Relaxed structures: BaNaSeF

In BaNaSeF, a fraction x of the Se atoms was replaced by S. Every composition used one cell of 16 atoms with 4 of these sites, and the atoms and the lattice relaxed.

BaNaSeF (P4/nmm), relaxed in HSE06 (VASP):
{"group": "P4/nmm", "origin": 2, "cell": {"a": 4.426, "c": 9.94}, "sites": [["Ba", "2c", 0.25, 0.25, 0.648], ["F", "2b", 0.25, 0.75, 0.5], ["Na", "2a", 0.25, 0.75, 0], ["Se", "2c", 0.25, 0.25, 0.1854]]}

Ba4Na4Se3SF4 (I4mm), relaxed in PBEsol (VASP):
{"group": "I4mm", "cell": {"a": 6.167, "c": 19.484}, "sites": [["Ba", "2a", 0, 0, 0.4264], ["Ba", "2a", 0, 0, 0.9252], ["Ba", "4b", 0, 0.5, 0.0755], ["F", "8c", 0.2493, 0.2493, 0.0009], ["Na", "8c", 0.2466, 0.2466, 0.2483], ["S", "2a", 0, 0, 0.1581], ["Se", "2a", 0, 0, 0.6551], ["Se", "4b", 0, 0.5, 0.3438]]}

Ba4Na4Se3SF4 (I4mm), relaxed in r2SCAN (VASP):
{"group": "I4mm", "cell": {"a": 6.229, "c": 19.613}, "sites": [["Ba", "2a", 0, 0, 0.4262], ["Ba", "2a", 0, 0, 0.925], ["Ba", "4b", 0, 0.5, 0.0758], ["F", "8c", 0.2493, 0.2493, 0.0009], ["Na", "8c", 0.2466, 0.2466, 0.2482], ["S", "2a", 0, 0, 0.1601], ["Se", "2a", 0, 0, 0.657], ["Se", "4b", 0, 0.5, 0.3418]]}

Ba2Na2SeSF2 (Imma), relaxed in PBEsol (VASP):
{"group": "Imma", "cell": {"a": 6.129, "b": 6.129, "c": 19.387}, "sites": [["Ba", "4e", 0, 0.25, 0.1747], ["Ba", "4e", 0, 0.25, 0.6735], ["F", "8g", 0.25, 0.0014, 0.75], ["Na", "8f", 0.2433, 0, 0], ["S", "4e", 0, 0.25, 0.9088], ["Se", "4e", 0, 0.25, 0.406]]}

Ba2Na2SeSF2 (Imma), relaxed in r2SCAN (VASP):
{"group": "Imma", "cell": {"a": 6.188, "b": 6.191, "c": 19.503}, "sites": [["Ba", "4e", 0, 0.25, 0.4231], ["Ba", "4e", 0, 0.25, 0.9245], ["F", "8f", 0.2486, 0, 0.5], ["Na", "8g", 0.25, 0.0079, 0.75], ["S", "4e", 0, 0.25, 0.6607], ["Se", "4e", 0, 0.25, 0.1581]]}

Ba4Na4SeS3F4 (I4mm), relaxed in PBEsol (VASP):
{"group": "I4mm", "cell": {"a": 6.085, "c": 19.302}, "sites": [["Ba", "2a", 0, 0, 0.0785], ["Ba", "2a", 0, 0, 0.5773], ["Ba", "4b", 0, 0.5, 0.4237], ["F", "8c", 0.2494, 0.2494, 0.0009], ["Na", "8c", 0.2467, 0.2467, 0.7483], ["S", "2a", 0, 0, 0.8403], ["S", "4b", 0, 0.5, 0.1583], ["Se", "2a", 0, 0, 0.343]]}

Ba4Na4SeS3F4 (I4mm), relaxed in r2SCAN (VASP):
{"group": "I4mm", "cell": {"a": 6.143, "c": 19.437}, "sites": [["Ba", "2a", 0, 0, 0.0789], ["Ba", "2a", 0, 0, 0.5776], ["Ba", "4b", 0, 0.5, 0.4235], ["F", "8c", 0.2493, 0.2493, 0.001], ["Na", "8c", 0.2465, 0.2465, 0.7482], ["S", "2a", 0, 0, 0.8384], ["S", "4b", 0, 0.5, 0.1602], ["Se", "2a", 0, 0, 0.341]]}

BaNaSF (P4/nmm), relaxed in HSE06 (VASP):
{"group": "P4/nmm", "origin": 2, "cell": {"a": 4.309, "c": 9.735}, "sites": [["Ba", "2c", 0.25, 0.25, 0.6567], ["F", "2b", 0.25, 0.75, 0.5], ["Na", "2a", 0.25, 0.75, 0], ["S", "2c", 0.25, 0.25, 0.1782]]}

BaNaSF (P4/nmm), relaxed in PBEsol (VASP):
{"group": "P4/nmm", "origin": 2, "cell": {"a": 4.271, "c": 9.605}, "sites": [["Ba", "2c", 0.25, 0.25, 0.6565], ["F", "2b", 0.25, 0.75, 0.5], ["Na", "2a", 0.25, 0.75, 0], ["S", "2c", 0.25, 0.25, 0.1817]]}
